Relaxed structures: FeCl4

In FeCl4, every Cl atom was replaced by F, Br or I. Each began in the structure of FeCl4, and the atoms and the lattice relaxed within its symmetry.

FeCl4 (Cmmm), spin-polarized, relaxed in LDA (SIESTA):
{"group": "Cmmm", "cell": {"a": 7.296, "b": 7.727, "c": 3.28}, "sites": [["Cl", "4g", 0.2065, 0.5, 0], ["Cl", "4j", 0, 0.1966, 0.5], ["Fe", "2a", 0, 0, 0]]}

FeF4 (Cmmm), spin-polarized, not the ground state, relaxed in rVV10 (our DFT code):
{"group": "Cmmm", "cell": {"a": 5.972, "b": 6.931, "c": 3.062}, "sites": [["F", "4h", 0.2079, 0, 0.5], ["F", "4i", 0, 0.2492, 0], ["Fe", "2a", 0, 0, 0]]}

FeF4 (Cmmm), spin-polarized, not the ground state, relaxed in r2SCAN+rVV10 (our DFT code):
{"group": "Cmmm", "cell": {"a": 5.895, "b": 6.83, "c": 3.001}, "sites": [["F", "4h", 0.2069, 0, 0.5], ["F", "4i", 0, 0.2493, 0], ["Fe", "2a", 0, 0, 0]]}

FeBr4 (Cmmm), spin-polarized, unstable to distortion according to a learned potential, relaxed in rVV10 (our DFT code):
{"group": "Cmmm", "cell": {"a": 8.102, "b": 8.772, "c": 3.652}, "sites": [["Br", "4g", 0.2073, 0.5, 0], ["Br", "4j", 0, 0.1916, 0.5], ["Fe", "2a", 0, 0, 0]]}

FeBr4 (Cmmm), spin-polarized, unstable to distortion according to a learned potential, relaxed in r2SCAN+rVV10 (our DFT code) (doubtful: it relaxed to a cell whose proportions differ from the given one's by over 8%):
{"group": "Cmmm", "cell": {"a": 7.86, "b": 9.394, "c": 3.632}, "sites": [["Br", "4g", 0.1955, 0.5, 0], ["Br", "4j", 0, 0.1903, 0.5], ["Fe", "2a", 0, 0, 0]]}

FeBr4 (Cmmm), spin-polarized, unstable to distortion according to a learned potential, relaxed in LDA (SIESTA):
{"group": "Cmmm", "cell": {"a": 7.785, "b": 8.205, "c": 3.481}, "sites": [["Br", "4g", 0.2026, 0.5, 0], ["Br", "4j", 0, 0.1986, 0.5], ["Fe", "2a", 0, 0, 0]]}

FeI4 (Cmmm), spin-polarized, unstable to distortion according to a learned potential, relaxed in rVV10 (our DFT code):
{"group": "Cmmm", "cell": {"a": 8.895, "b": 9.428, "c": 3.962}, "sites": [["Fe", "2a", 0, 0, 0], ["I", "4g", 0.2004, 0.5, 0], ["I", "4j", 0, 0.1939, 0.5]]}

FeI4 (Cmmm), spin-polarized, unstable to distortion according to a learned potential, relaxed in r2SCAN+rVV10 (our DFT code) (doubtful: it relaxed to a cell whose proportions differ from the given one's by over 8%):
{"group": "Cmmm", "cell": {"a": 8.808, "b": 10.055, "c": 3.897}, "sites": [["Fe", "2a", 0, 0, 0], ["I", "4g", 0.1987, 0.5, 0], ["I", "4j", 0, 0.1944, 0.5]]}

FeI4 (Cmmm), spin-polarized, unstable to distortion according to a learned potential, relaxed in LDA (SIESTA):
{"group": "Cmmm", "cell": {"a": 8.583, "b": 8.851, "c": 3.77}, "sites": [["Fe", "2a", 0, 0, 0], ["I", "4g", 0.2005, 0.5, 0], ["I", "4j", 0, 0.1993, 0.5]]}
